Computed properties of AcFI2 (R3m)

The starting structure is a calculated one from the Alexandria database (agm005621682).

Structure relaxed by r2SCAN+D3(BJ) in our DFT code. Also run on that structure: the hybrid HSE06+D3(BJ) (our DFT code). Relaxed separately: rVV10 (our DFT code) and r2SCAN+D3(BJ)-ATM+SOC (our DFT code).

Computing times, on virtual CPUs of a shared AMD EPYC server
Method | k-points | One run
r2SCAN+D3(BJ) (our DFT code) | 7×7×7 | 59 s on 1 CPU
rVV10 (our DFT code) | 7×7×7 | 46 s on 1 CPU
MVS (VASP) | 7×7×7 | not given
r2SCAN+D3(BJ)-ATM+SOC (our DFT code) | 7×7×7 | 1.8 min on 1 CPU
HSE06+D3(BJ) (our DFT code) | 4×4×4 | 67 s on 2 CPUs
HSE12s (VASP) | 4×4×4 | not given
One run is the wall time to compute the 4-atom cell from scratch, at fixed geometry with those k-points, plus any analysis of its bands, orbitals and charges, which differs between methods. Semilocal runs correct the energies, forces and stresses of HSE06+D3(BJ) (our DFT code) and HSE12s (VASP) for a coarse k-mesh, and a single run's time leaves them out.

The formation energy's elemental references include the I2 molecule. The HSE06+D3(BJ) k-mesh is coarse, which can put its gap about 0.05 eV off.

The crystal is trigonal (R3m). Its primitive cell in fractional coordinates:
a, b, c = 4.431, 4.431, 8.38 Å; α, β, γ = 105.33°, 105.33°, 60°
F 0.3333 0.3333 0
I 0.7614 0.7614 0.2842
I 0.5719 0.5719 0.7157
Ac 0 0 0

Property | r2SCAN+D3(BJ) | HSE06+D3(BJ) | rVV10 | r2SCAN+D3(BJ)-ATM+SOC
Band gap (eV) | 3.82 | 4.31 | 3.09 | 3.49
Formation energy (eV/atom) | −2.988 | n/a | −2.819 | −2.967
Volume per atom (Å³) | 33.92 | n/a | 33.86 | 34.08
Bulk modulus (GPa) | n/a | n/a | 27 | n/a
Harmonic-mean electron mass (m_e) | n/a | 0.630 | 0.601 | n/a
Harmonic-mean hole mass (m_e) | 0.78 | 0.73 | 0.67 | 0.69
Shear modulus (GPa) | n/a | n/a | 13 | n/a
Highest TO phonon at Γ (cm⁻¹) | n/a | n/a | 252 | n/a

In r2SCAN+D3(BJ) the valence edge is mainly I p; the conduction edge is mainly Ac d. The machine-learned potential SevenNet-l3i5+D3(BJ) disagrees on the highest TO phonon at Γ, giving 185 cm⁻¹.

At 0 K, rVV10 finds no imaginary vibration at the zone centre.